Relaxed structures: Pt2GeSi

Films of Pt2GeSi with (010) faces were cut to different thicknesses. Each has the bulk's composition, and bare surfaces. Indices refer to the conventional cell of the ordered crystal (P21/m). The in-plane lattice was held at the bulk's, and all atoms relaxed.

Pt2GeSi (P21/m), relaxed in PBEsol (Quantum ESPRESSO):
{"group": "P2_1/m", "cell": {"a": 5.65, "b": 3.647, "c": 6.016, "beta": 90.35}, "sites": [["Ge", "2e", 0.3175, 0.75, 0.9121], ["Pt", "2e", 0.0036, 0.75, 0.205], ["Pt", "2e", 0.4973, 0.75, 0.3187], ["Si", "2e", 0.1826, 0.25, 0.4166]]}

Pt2GeSi (P21/m), relaxed in PBE (CP2K):
{"group": "P2_1/m", "cell": {"a": 5.741, "b": 3.698, "c": 6.11, "beta": 90.29}, "sites": [["Ge", "2e", 0.3143, 0.75, 0.9108], ["Pt", "2e", 0.0068, 0.75, 0.2095], ["Pt", "2e", 0.4996, 0.75, 0.3185], ["Si", "2e", 0.1857, 0.25, 0.4163]]}

The (010) surface of Pt2GeSi (P21/m), 3.7 Å film, relaxed in PBEsol (Quantum ESPRESSO):
8
Lattice="6.0162 -0.001 0 -0.033 5.6501 0 0 0 14.8265" pbc="T T F"
Ge -0.008 1.412 5.928
Si 2.983 4.237 6.179
Pt 4.518 0 7.417
Pt 1.482 2.824 7.418
Pt 4.501 2.826 7.408
Pt 1.465 5.649 7.409
Si 3 1.412 8.647
Ge -0.025 4.238 8.899

The (010) surface of Pt2GeSi (P21/m), 3.7 Å film, relaxed in PBE (CP2K):
8
Lattice="6.1115 0.0029 0 -0.0299 5.7379 0 0 0 14.8265" pbc="T T F"
Ge -0.007 1.434 5.895
Si 3.033 4.305 6.156
Pt 4.584 0.003 7.416
Pt 1.513 2.869 7.418
Pt 4.569 2.872 7.409
Pt 1.498 5.738 7.41
Si 3.049 1.436 8.671
Ge 6.088 4.306 8.931

The (010) surface of Pt2GeSi (P21/m), 5.5 Å film, relaxed in PBEsol (Quantum ESPRESSO):
12
Lattice="6.0162 -0.001 0 -0.033 5.6501 0 0 0 16.653" pbc="T T F"
Ge 5.571 1.794 6.39
Si 3.367 4.61 6.647
Pt 1.85 2.766 6.674
Pt 1.235 5.623 6.708
Pt 4.771 0.045 8.327
Si 2.532 1.122 8.327
Pt 4.196 2.846 8.327
Ge 0.45 3.887 8.327
Pt 1.235 5.623 9.945
Pt 1.85 2.766 9.979
Si 3.367 4.61 10.006
Ge 5.571 1.794 10.263

The (010) surface of Pt2GeSi (P21/m), 5.5 Å film, relaxed in PBE (CP2K):
12
Lattice="6.1115 0.0029 0 -0.0299 5.7379 0 0 0 16.653" pbc="T T F"
Ge 5.652 1.81 6.339
Pt 1.872 2.813 6.649
Si 3.431 4.668 6.62
Pt 1.283 5.716 6.689
Pt 4.818 0.052 8.327
Si 2.565 1.169 8.327
Pt 4.273 2.894 8.327
Ge 0.458 3.966 8.327
Pt 1.872 2.813 10.004
Si 3.431 4.668 10.033
Pt 1.283 5.716 9.964
Ge 5.652 1.81 10.314

The (010) surface of Pt2GeSi (P21/m), 7.3 Å film, relaxed in PBEsol (Quantum ESPRESSO):
16
Lattice="6.0162 -0.001 0 -0.033 5.6501 0 0 0 18.4795" pbc="T T F"
Ge 5.503 1.823 6.302
Si 3.269 4.592 6.648
Pt 1.778 2.728 6.712
Pt 1.163 5.625 6.754
Pt 4.728 0.02 8.236
Pt 4.121 2.845 8.286
Si 2.48 1.079 8.378
Ge 0.441 3.884 8.376
Ge 5.542 1.765 10.104
Si 3.503 4.571 10.102
Pt 1.863 2.804 10.194
Pt 1.255 5.629 10.244
Pt 4.82 0.024 11.725
Si 2.714 1.057 11.832
Pt 4.205 2.921 11.767
Ge 0.48 3.826 12.178

The (010) surface of Pt2GeSi (P21/m), 7.3 Å film, relaxed in PBE (CP2K):
16
Lattice="6.1115 0.0029 0 -0.0299 5.7379 0 0 0 18.4795" pbc="T T F"
Ge 5.576 1.842 6.227
Si 3.305 4.635 6.606
Pt 1.786 2.757 6.692
Pt 1.191 5.71 6.746
Pt 4.762 0.025 8.182
Pt 4.185 2.893 8.268
Si 2.511 1.112 8.382
Ge 0.443 3.961 8.377
Ge 5.639 1.779 10.103
Si 3.57 4.629 10.098
Pt 1.896 2.848 10.211
Pt 1.32 5.716 10.298
Pt 4.89 0.03 11.734
Pt 4.296 2.984 11.787
Si 2.776 1.105 11.873
Ge 0.506 3.899 12.253
